Relaxed structures: RhSn2

The crystal structure of RhSn2 was changed from Fddd to Fm-3m or Pnma. The composition was held, and the atoms and the lattice relaxed within each structure's symmetry.

RhSn2 (Fm-3m), relaxed in PBEsol (VASP):
{"group": "Fm-3m", "cell": {"a": 6.321}, "sites": [["Rh", "4a", 0, 0, 0], ["Sn", "8c", 0.25, 0.25, 0.25]]}

RhSn2 (Pnma), relaxed in PBEsol (VASP):
{"group": "Pnma", "cell": {"a": 8.054, "b": 3.252, "c": 9.047}, "sites": [["Rh", "4c", 0.178, 0.25, 0.8176], ["Sn", "4c", 0.0265, 0.25, 0.3475], ["Sn", "4c", 0.1562, 0.75, 0.0565]]}
